Relaxed structures: SnCu

In SnCu, every Sn atom was replaced by Al, Nb or Bi. Each began in the structure of SnCu, and the atoms and the lattice relaxed within its symmetry.

SnCu (P63/mmc), relaxed in PBE (VASP):
{"group": "P6_3/mmc", "cell": {"a": 4.201, "c": 5.069}, "sites": [["Cu", "2a", 0, 0, 0], ["Sn", "2c", "1/3", "2/3", 0.25]]}

SnCu (P63/mmc), relaxed in PW91 (Quantum ESPRESSO):
{"group": "P6_3/mmc", "cell": {"a": 4.196, "c": 5.069}, "sites": [["Cu", "2a", 0, 0, 0], ["Sn", "2c", "1/3", "2/3", 0.25]]}

AlCu (P63/mmc), unstable to distortion according to a learned potential, relaxed in PBE (VASP):
{"group": "P6_3/mmc", "cell": {"a": 3.834, "c": 4.904}, "sites": [["Al", "2c", "1/3", "2/3", 0.25], ["Cu", "2a", 0, 0, 0]]}

AlCu (P63/mmc), unstable to distortion according to a learned potential, relaxed in PW91 (Quantum ESPRESSO):
{"group": "P6_3/mmc", "cell": {"a": 3.846, "c": 4.859}, "sites": [["Al", "2c", "1/3", "2/3", 0.25], ["Cu", "2a", 0, 0, 0]]}

NbCu (P63/mmc), relaxed in PBE (VASP):
{"group": "P6_3/mmc", "cell": {"a": 4.037, "c": 4.716}, "sites": [["Cu", "2a", 0, 0, 0], ["Nb", "2c", "1/3", "2/3", 0.25]]}

NbCu (P63/mmc), relaxed in PW91 (Quantum ESPRESSO):
{"group": "P6_3/mmc", "cell": {"a": 4.03, "c": 4.735}, "sites": [["Cu", "2a", 0, 0, 0], ["Nb", "2c", "1/3", "2/3", 0.25]]}

BiCu (P63/mmc), relaxed in PBE (VASP):
{"group": "P6_3/mmc", "cell": {"a": 4.422, "c": 5.189}, "sites": [["Bi", "2c", "1/3", "2/3", 0.25], ["Cu", "2a", 0, 0, 0]]}

BiCu (P63/mmc), relaxed in PW91 (Quantum ESPRESSO):
{"group": "P6_3/mmc", "cell": {"a": 4.416, "c": 5.185}, "sites": [["Bi", "2c", "1/3", "2/3", 0.25], ["Cu", "2a", 0, 0, 0]]}

AlCu (P63/mmc), held on the lattice of SnCu, relaxed in PBE (VASP):
{"group": "P6_3/mmc", "cell": {"a": 4.201, "c": 5.07}, "sites": [["Al", "2c", "1/3", "2/3", 0.25], ["Cu", "2a", 0, 0, 0]]}

AlCu (P63/mmc), held on the lattice of SnCu, relaxed in PW91 (Quantum ESPRESSO):
{"group": "P6_3/mmc", "cell": {"a": 4.196, "c": 5.069}, "sites": [["Al", "2c", "1/3", "2/3", 0.25], ["Cu", "2a", 0, 0, 0]]}
